TiWO5 (Pmma)

TiWO5 was derived from SnWO5 (Pmm2; itself made from Ta2O5 by substitution) by replacing Sn by Ti.

We optimised the atoms and lattice with plane-wave PBE in VASP, keeping the symmetry. We then ran LAK (VASP) on the result. For comparison we relaxed it with the machine-learned potential CHGNet 0.3.0.

Computing times, on virtual CPUs of a shared server
Method | k-points | One run
PBE (VASP) | 8×4×5 | 4.3 min on 2 CPUs
LAK (VASP) | 8×4×5 | 5 min on 4 CPUs
CHGNet 0.3.0 | n/a | under 1 s on 1 CPU
One run is the wall time to compute the 14-atom cell from scratch, at fixed geometry with those k-points, plus any analysis of its bands, orbitals and charges, which differs between methods.

A machine-learned potential finds that this structure, once disturbed, distorts and gains at least 46 meV per atom. Spin-orbit coupling is left out of the properties listed below, though the crystal holds W.

Property | Method and value
Band gap (eV) | PBE gives 0.35, LAK gives 0.64
Formation energy (eV/atom) | PBE gives −2.382
Volume per atom (Å³) | PBE gives 12.09, CHGNet 0.3.0 gives 12.11
Harmonic-mean electron mass (m_e) | PBE gives 0.455

In PBE the gap is indirect; the valence edge is mainly O p; the conduction edge is mainly W d.

At 0 K, CHGNet 0.3.0 finds it unstable against strain.

The crystal is orthorhombic (Pmma). Its primitive cell in extended XYZ format, in Å:
14
Lattice="3.7813 0 0 0 7.3795 0 0 0 6.0663" pbc="T T T"
O 1.891 5.535 0.032
O 1.891 1.845 0.032
O 1.891 3.69 3.36
O 1.891 0 2.77
O 0 5.021 1.968
O 0 3.69 5.201
O 0 1.331 4.162
O 0 2.359 1.968
O 0 0 0.93
O 0 6.048 4.162
Ti 0 5.535 0.032
Ti 0 1.845 0.032
W 0 3.69 3.238
W 0 0 2.892

Ti has 6 O at 1.89 to 2.05 Å; W has 5 O at 1.84 to 1.96 Å.